Relaxed structures: Sb2SeTe2

In Sb2SeTe2, one Sb atom in 14 was replaced by Li or Al. All runs used one cell of 35 atoms, in which the atoms and the lattice relaxed.

Li substituting for Sb in Sb2SeTe2 (R-3m), 1 in 14, relaxed in r2SCAN+rVV10:
{"group": "R3", "cell": {"a": 11.005, "c": 30.537}, "sites": [["Li", "3a", 0, 0, 0.1025], ["Sb", "3a", 0, 0, 0.3209], ["Sb", "9b", 0.0468, 0.81, 0.9894], ["Sb", "9b", 0.0479, 0.8038, 0.7745], ["Sb", "9b", 0.1422, 0.4311, 0.3231], ["Sb", "9b", 0.1439, 0.4228, 0.1079], ["Se", "3a", 0, 0, 0.7118], ["Se", "9b", 0.0429, 0.8061, 0.3806], ["Se", "9b", 0.1478, 0.4326, 0.7147], ["Te", "3a", 0, 0, 0.4965], ["Te", "3a", 0, 0, 0.9311], ["Te", "9b", 0.0464, 0.8115, 0.1615], ["Te", "9b", 0.048, 0.811, 0.5989], ["Te", "9b", 0.1396, 0.4297, 0.4972], ["Te", "9b", 0.1434, 0.4285, 0.9314]]}

Li substituting for Sb in Sb2SeTe2 (R-3m), 1 in 14, relaxed in rVV10:
{"group": "R3", "cell": {"a": 11.26, "c": 30.333}, "sites": [["Li", "3a", 0, 0, 0.8991], ["Sb", "3a", 0, 0, 0.6798], ["Sb", "9b", 0.0447, 0.2356, 0.3454], ["Sb", "9b", 0.0553, 0.2448, 0.5568], ["Sb", "9b", 0.1376, 0.7145, 0.8906], ["Sb", "9b", 0.1427, 0.7131, 0.6788], ["Se", "3a", 0, 0, 0.2878], ["Se", "9b", 0.047, 0.2337, 0.952], ["Se", "9b", 0.1393, 0.7107, 0.2857], ["Te", "3a", 0, 0, 0.0715], ["Te", "3a", 0, 0, 0.5], ["Te", "9b", 0.0448, 0.2373, 0.1667], ["Te", "9b", 0.0479, 0.2374, 0.7376], ["Te", "9b", 0.1437, 0.7142, 0.0711], ["Te", "9b", 0.1479, 0.7113, 0.5027]]}

Al substituting for Sb in Sb2SeTe2 (R-3m), 1 in 14, relaxed in r2SCAN+rVV10:
{"group": "R3", "cell": {"a": 11.071, "c": 30.503}, "sites": [["Al", "3a", 0, 0, 0.8132], ["Sb", "3a", 0, 0, 0.0364], ["Sb", "9b", 0.0482, 0.8068, 0.488], ["Sb", "9b", 0.0502, 0.8127, 0.7041], ["Sb", "9b", 0.1428, 0.4249, 0.8217], ["Sb", "9b", 0.149, 0.4292, 0.0367], ["Se", "3a", 0, 0, 0.4275], ["Se", "9b", 0.0473, 0.8077, 0.0949], ["Se", "9b", 0.162, 0.4527, 0.4329], ["Te", "3a", 0, 0, 0.2109], ["Te", "3a", 0, 0, 0.6459], ["Te", "9b", 0.0434, 0.8243, 0.8723], ["Te", "9b", 0.0448, 0.8083, 0.3137], ["Te", "9b", 0.1415, 0.4284, 0.6466], ["Te", "9b", 0.143, 0.4272, 0.2112]]}

Al substituting for Sb in Sb2SeTe2 (R-3m), 1 in 14, relaxed in rVV10:
{"group": "R3", "cell": {"a": 11.307, "c": 30.363}, "sites": [["Al", "3a", 0, 0, 0.2425], ["Sb", "3a", 0, 0, 0.4635], ["Sb", "9b", 0.0484, 0.8071, 0.9182], ["Sb", "9b", 0.0502, 0.8119, 0.131], ["Sb", "9b", 0.1432, 0.425, 0.252], ["Sb", "9b", 0.1482, 0.4294, 0.4637], ["Se", "3a", 0, 0, 0.8563], ["Se", "9b", 0.0485, 0.8087, 0.5235], ["Se", "9b", 0.1616, 0.4525, 0.8616], ["Te", "3a", 0, 0, 0.072], ["Te", "3a", 0, 0, 0.6424], ["Te", "9b", 0.0429, 0.8255, 0.3033], ["Te", "9b", 0.0445, 0.8077, 0.7395], ["Te", "9b", 0.1414, 0.4283, 0.0725], ["Te", "9b", 0.1432, 0.4269, 0.6425]]}
